Relaxed structures: Sn3GeSi2N8

Biaxial strain was applied to Sn3GeSi2N8 in the (001) plane. Positive strain is tensile. Indices refer to the conventional cell of the ordered crystal (Pm). The atoms and the rest of the lattice relaxed, so that the only stress is the imposed one.

Sn3GeSi2N8 (Pm), relaxed in PBEsol (VASP):
{"group": "Pm", "cell": {"a": 8.17, "b": 3.173, "c": 8.273, "beta": 117.97}, "sites": [["Ge", "1b", 0.7496, 0.5, 0.1526], ["N", "1a", 0.3595, 0, 0.6791], ["N", "1a", 0.3645, 0, 0.3167], ["N", "1a", 0.679, 0, 0.0127], ["N", "1a", 0.9891, 0, 0.6381], ["N", "1b", 0.0024, 0.5, 0.2954], ["N", "1b", 0.2874, 0.5, 0.0103], ["N", "1b", 0.6472, 0.5, 0.3084], ["N", "1b", 0.6707, 0.5, 0.7238], ["Si", "1a", 0.5983, 0, 0.7741], ["Si", "1b", 0.4135, 0.5, 0.2453], ["Sn", "1a", 0.1667, 0, 0.4088], ["Sn", "1a", 0.2515, 0, 0.8536], ["Sn", "1b", 0.8206, 0.5, 0.581]]}

Sn3GeSi2N8 (Pm), -1.5% biaxial strain in the (001) plane, relaxed in PBEsol (VASP):
{"group": "Pm", "cell": {"a": 8.048, "b": 3.126, "c": 8.316, "beta": 117.23}, "sites": [["Ge", "1b", 0.7498, 0.5, 0.1505], ["N", "1a", 0.3624, 0, 0.3208], ["N", "1a", 0.363, 0, 0.683], ["N", "1a", 0.6789, 0, 0.0106], ["N", "1a", 0.9942, 0, 0.6311], ["N", "1b", 0.002, 0.5, 0.2943], ["N", "1b", 0.2807, 0.5, 0.0127], ["N", "1b", 0.6438, 0.5, 0.3042], ["N", "1b", 0.6785, 0.5, 0.7253], ["Si", "1a", 0.6034, 0, 0.7757], ["Si", "1b", 0.4082, 0.5, 0.2455], ["Sn", "1a", 0.165, 0, 0.4184], ["Sn", "1a", 0.2515, 0, 0.8559], ["Sn", "1b", 0.8188, 0.5, 0.5719]]}

Sn3GeSi2N8 (Pm), +1.5% biaxial strain in the (001) plane, relaxed in PBEsol (VASP):
{"group": "Pm", "cell": {"a": 8.229, "b": 3.221, "c": 8.293, "beta": 118.72}, "sites": [["Ge", "1b", 0.1548, 0.5, 0.7504], ["N", "1a", 0.015, 0, 0.6801], ["N", "1a", 0.3123, 0, 0.3667], ["N", "1a", 0.6478, 0, 0.9835], ["N", "1a", 0.6748, 0, 0.3558], ["N", "1b", 0.0073, 0.5, 0.2945], ["N", "1b", 0.2969, 0.5, 0.0035], ["N", "1b", 0.3123, 0.5, 0.6506], ["N", "1b", 0.7222, 0.5, 0.6628], ["Si", "1a", 0.7728, 0, 0.5932], ["Si", "1b", 0.2446, 0.5, 0.4188], ["Sn", "1a", 0.3987, 0, 0.1683], ["Sn", "1a", 0.8505, 0, 0.2507], ["Sn", "1b", 0.5901, 0.5, 0.8211]]}

Sn3GeSi2N8 (Pm), +3% biaxial strain in the (001) plane, relaxed in PBEsol (VASP):
{"group": "Pm", "cell": {"a": 8.175, "b": 3.269, "c": 8.368, "beta": 118.86}, "sites": [["Ge", "1b", 0.4053, 0.5, 0.2485], ["N", "1a", 0.3179, 0, 0.6475], ["N", "1a", 0.3354, 0, 0.3184], ["N", "1a", 0.6806, 0, 0.0213], ["N", "1a", 0.9394, 0, 0.6314], ["N", "1b", 0.0647, 0.5, 0.3445], ["N", "1b", 0.293, 0.5, 0.9951], ["N", "1b", 0.6622, 0.5, 0.3463], ["N", "1b", 0.703, 0.5, 0.6991], ["Si", "1a", 0.1828, 0, 0.4118], ["Si", "1b", 0.8205, 0.5, 0.5765], ["Sn", "1a", 0.22, 0, 0.8312], ["Sn", "1a", 0.5975, 0, 0.7502], ["Sn", "1b", 0.7775, 0.5, 0.1783]]}

Sn3GeSi2N8 (Pm), +3% biaxial strain in the (001) plane, other dimensions held, relaxed in PBEsol (VASP):
{"group": "Pm", "cell": {"a": 8.329, "b": 3.269, "c": 8.416, "beta": 118.68}, "sites": [["Ge", "1b", 0.1577, 0.5, 0.7548], ["N", "1a", 0.0175, 0, 0.6862], ["N", "1a", 0.3036, 0, 0.365], ["N", "1a", 0.6584, 0, 0.9759], ["N", "1a", 0.674, 0, 0.354], ["N", "1b", 0.0028, 0.5, 0.3031], ["N", "1b", 0.3049, 0.5, 0.0074], ["N", "1b", 0.3129, 0.5, 0.6522], ["N", "1b", 0.7211, 0.5, 0.6563], ["Si", "1a", 0.775, 0, 0.5904], ["Si", "1b", 0.2384, 0.5, 0.4205], ["Sn", "1a", 0.3962, 0, 0.1729], ["Sn", "1a", 0.8456, 0, 0.2451], ["Sn", "1b", 0.5919, 0.5, 0.8162]]}
